Computed properties of TiCo4Al3 (I4/mmm)

This crystal was derived from TaCo4Al3 (I4/mmm) by replacing Ta by Ti.

The geometry is from PBEsol (VASP, 450 eV cutoff) under symmetry constraints. Values from the machine-learned potential SevenNet-l3i5 and r2SCAN+rVV10 (VASP) follow a separate relaxation.

Computing times, on virtual CPUs of a shared Intel Xeon server
Method | k-points | One run
PBEsol (VASP) | 9×9×9 | not given
r2SCAN+rVV10 (VASP) | 9×9×9 | not given
SevenNet-l3i5 | n/a | 1.7 s on 1 CPU
PBEsol+DMFT (w2dynamics) | 10×10×10 | 12 min on 8 CPUs
One run is the wall time to compute the 8-atom cell from scratch, at fixed geometry with those k-points, plus any analysis of its bands, orbitals and charges, which differs between methods. DMFT's k-points and times are for primitive cells, which can have fewer atoms, and one run covers its bands and all the iterations of its loop.

The density of states is a broadened average over interpolated bands, and can be 20% or more from the value at the Fermi level itself. The spins were started parallel, and another order may lie lower.

The crystal is tetragonal (I4/mmm). Its primitive cell in fractional coordinates:
a, b, c = 4.027, 4.027, 6.383 Å; α, β, γ = 108.39°, 71.61°, 90°
Al 0.5 0.5 0
Al 0.2513 0.7487 0.4973
Al 0.7487 0.2513 0.5027
Co 0.6259 0.8741 0.7482
Co 0.3741 0.1259 0.2518
Co 0.1259 0.3741 0.7482
Co 0.8741 0.6259 0.2518
Ti 0 0 0

Property | PBEsol | SevenNet-l3i5 | r2SCAN+rVV10
Formation energy (eV/atom) | −0.629 | −0.648 | −0.575
Spin moment per atom (μB) | 0.11 | n/a | 0.17
Volume per atom (Å³) | 11.58 | 12.03 | 11.66
Bulk modulus (GPa) | n/a | 165 | n/a
Density of states at E_F (states/eV per atom) | 0.66 | n/a | 0.48

It has no band gap in PBEsol, and the states at the Fermi level are mainly Co d. Dynamical mean-field theory (PBEsol+DMFT in w2dynamics; U = 7.3 eV and J = 0.88 eV on Co d; U = 3.7 eV and J = 0.57 eV on Ti d) describes the paramagnet at 600 K. Such results depend on U and J. The paramagnet is a Fermi liquid. It has a mass enhancement of 1.5 and no large unscreened d moment.

At 0 K, SevenNet-l3i5 finds no imaginary vibration in a supercell of 64 atoms.